Relaxed structures: Mg3Zn4O7

One point defect at a time was put into Mg3Zn4O7: O vacancy (site 3 of 3); Mg vacancy. The perfect cell has 28 atoms. Its lattice was held, and the atoms relaxed.

Mg3Zn4O7 (R3), relaxed in r2SCAN (VASP):
{"group": "R3", "cell": {"a": 8.527, "c": 7.889}, "sites": [["Mg", "9b", 0.0492, 0.24, 0.3805], ["O", "3a", 0, 0, 0.9645], ["O", "9b", 0.0467, 0.2384, 0.6291], ["O", "9b", 0.1453, 0.7148, 0.9661], ["Zn", "3a", 0, 0, 0.7139], ["Zn", "9b", 0.1414, 0.7143, 0.7148]]}

Mg3Zn4O7 (R3), relaxed in PBEsol (VASP):
{"group": "R3", "cell": {"a": 8.53, "c": 7.899}, "sites": [["Mg", "9b", 0.0499, 0.2405, 0.3804], ["O", "3a", 0, 0, 0.9649], ["O", "9b", 0.0475, 0.2381, 0.6295], ["O", "9b", 0.1452, 0.7154, 0.9654], ["Zn", "3a", 0, 0, 0.7144], ["Zn", "9b", 0.1413, 0.7144, 0.7148]]}

A neutral O vacancy (site 3 of 3) in Mg3Zn4O7 (R3), 28-atom cell, relaxed in r2SCAN (VASP):
27
Lattice="4.2633 -2.4614 5.2595 -4.2633 -2.4614 5.2595 0 -4.9228 -5.2595" pbc="T T T"
Mg 1.835 -5.309 -2.266
Mg -0.566 -3.154 -2.296
Mg -1.208 -6.314 -2.247
O -1.171 -6.259 -0.282
O 1.821 -5.265 -0.296
Zn -0.032 -4.674 0.308
Zn 0.497 -1.996 0.327
Zn 2.423 -7.025 0.381
Zn -3.028 -6.01 0.362
O -0.606 -8.094 2.345
O 0.001 -4.916 2.319
O 3.061 -3.887 2.347
O 0.6 -1.762 2.337
O 2.466 -7.011 2.379
O -3.029 -6.004 2.354
O -2.419 -2.795 2.363
Zn 0.609 -6.675 2.995
Zn -1.824 -4.574 3.023
Zn 1.221 -3.512 3.007
O 0.605 -6.678 4.997
O -1.821 -4.551 5.006
O 1.215 -3.551 5
Mg -1.241 -6.324 5.632
Mg -0.612 -3.113 5.637
Mg 1.8 -5.289 5.68
Zn 0.005 -4.926 8.296
O 0.006 -5.008 10.275

A neutral O vacancy (site 3 of 3) in Mg3Zn4O7 (R3), 28-atom cell, relaxed in PBEsol (VASP):
27
Lattice="4.2651 -2.4625 5.2657 -4.2651 -2.4625 5.2657 0 -4.925 -5.2657" pbc="T T T"
Mg -1.216 -6.316 -2.252
Mg 1.838 -5.317 -2.27
Mg -0.565 -3.15 -2.293
O -1.173 -6.252 -0.279
O 1.813 -5.271 -0.294
Zn -0.028 -4.681 0.315
Zn 0.5 -1.993 0.329
Zn 2.422 -7.027 0.382
Zn -3.029 -6.01 0.365
O -0.001 -4.917 2.323
O 0.596 -1.77 2.332
O -0.597 -8.101 2.35
O 2.463 -7.008 2.376
O -3.026 -6.007 2.355
O 3.061 -3.879 2.354
O -2.426 -2.803 2.366
Zn 0.61 -6.676 2.998
Zn -1.827 -4.575 3.027
Zn 1.223 -3.514 3.008
O 0.605 -6.688 4.996
O -1.828 -4.549 5.007
O 1.223 -3.552 4.999
Mg -1.245 -6.327 5.638
Mg -0.607 -3.111 5.642
Mg 1.811 -5.298 5.681
Zn 0.006 -4.928 8.314
O 0.006 -5.01 10.293

A neutral Mg vacancy in Mg3Zn4O7 (R3), 28-atom cell, spin-polarized, relaxed in r2SCAN (VASP):
27
Lattice="4.2633 -2.4614 5.2595 -4.2633 -2.4614 5.2595 0 -4.9228 -5.2595" pbc="T T T"
Mg -0.602 -3.156 -2.256
Mg -1.231 -6.301 -2.237
O -1.231 -6.326 -0.289
O -0.631 -3.173 -0.3
O 1.803 -5.291 -0.074
Zn 2.416 -7.049 0.372
Zn -3.054 -5.984 0.372
Zn -0.019 -4.922 0.377
Zn 0.623 -1.778 0.372
O -0.402 -8.127 2.283
O -3.089 -5.802 2.275
O 3.055 -3.869 2.333
O 0.47 -1.911 2.275
O 2.464 -7.019 2.358
O 0.01 -4.916 2.37
O -2.428 -2.799 2.361
Zn 0.617 -6.686 3.009
Zn -1.83 -4.574 3.008
Zn 1.256 -3.481 3.015
O 0.606 -6.662 4.975
O -1.808 -4.564 4.976
O 1.208 -3.546 4.981
Mg -1.224 -6.325 5.608
Mg 1.833 -5.284 5.65
Mg -0.626 -3.141 5.627
Zn -0.016 -4.921 8.268
O -0.008 -4.943 10.237

A neutral Mg vacancy in Mg3Zn4O7 (R3), 28-atom cell, spin-polarized, relaxed in PBEsol (VASP):
27
Lattice="4.2651 -2.4625 5.2657 -4.2651 -2.4625 5.2657 0 -4.925 -5.2657" pbc="T T T"
Mg -0.594 -3.152 -2.261
Mg -1.223 -6.305 -2.241
O -1.235 -6.318 -0.285
O -0.624 -3.178 -0.297
O 1.795 -5.301 -0.07
Zn 2.411 -7.048 0.371
Zn -3.059 -5.984 0.371
Zn -0.016 -4.924 0.383
Zn 0.625 -1.782 0.376
O -0.393 -8.129 2.291
O -3.085 -5.799 2.265
O 3.054 -3.859 2.339
O 0.477 -1.919 2.272
O 2.466 -7.021 2.357
O 0.006 -4.924 2.381
O -2.433 -2.804 2.372
Zn 0.624 -6.694 3.012
Zn -1.837 -4.577 3.009
Zn 1.251 -3.485 3.017
O 0.605 -6.666 4.973
O -1.814 -4.562 4.975
O 1.212 -3.547 4.982
Mg -1.236 -6.334 5.609
Mg -0.627 -3.138 5.638
Mg 1.837 -5.29 5.661
Zn -0.018 -4.918 8.28
O -0.009 -4.946 10.252
